Ba3Ag8 (Immm)

The starting structure is a calculated one from the Alexandria database (agm005536272).

We optimised the atoms and lattice with plane-wave r2SCAN in our DFT code, keeping the symmetry. For comparison we relaxed it with PBEsol (our DFT code) and the machine-learned potential PET-OMat-S.

Computing times, on virtual CPUs of a shared AMD EPYC server
Method | k-points | One run
r2SCAN (our DFT code) | 7×7×7 | 1.7 min on 2 CPUs
r2SCAN (VASP) | 7×7×7 | not given
PBEsol (our DFT code) | 7×7×7 | 2 min on 1 CPU
r2SCAN+SOC (our DFT code) | 7×7×7 | 87 s on 8 CPUs
HISS (our DFT code) | 7×7×7 | 64 s on 16 CPUs
HSE06 (our DFT code) | 7×7×7 | 63 s on 16 CPUs
PET-OMat-S | n/a | under 1 s on 1 CPU
One run is the wall time to compute the 11-atom cell from scratch, at fixed geometry with those k-points, plus any analysis of its bands, orbitals and charges, which differs between methods.

The density of states is a broadened average over interpolated bands, and can be 20% or more from the value at the Fermi level itself. The k-mesh alone can make changes of about 3% in the density of states, so its trend here is hardly resolved.

Orthorhombic, Immm (No. 71), with a = 4.528 Å, b = 4.743 Å, c = 28.436 Å
Ag 4i (0, 0, 0.2517), 4i (0, 0, 0.4511), 4j (1/2, 0, 0.0990), 4j (1/2, 0, 0.1958)
Ba 2a (0, 0, 0), 4j (0, 1/2, 0.1501)

Property | Method and value
Formation energy (eV/atom) | r2SCAN gives −0.223, PBEsol gives −0.175, PET-OMat-S gives −0.235
Bulk modulus (GPa) | PBEsol gives 44
Density of states within 0.4 eV of E_F (states/eV per atom) | r2SCAN gives 0.36, PBEsol gives 0.39

At 0 K, PET-OMat-S finds a vibration that is very soft or unstable.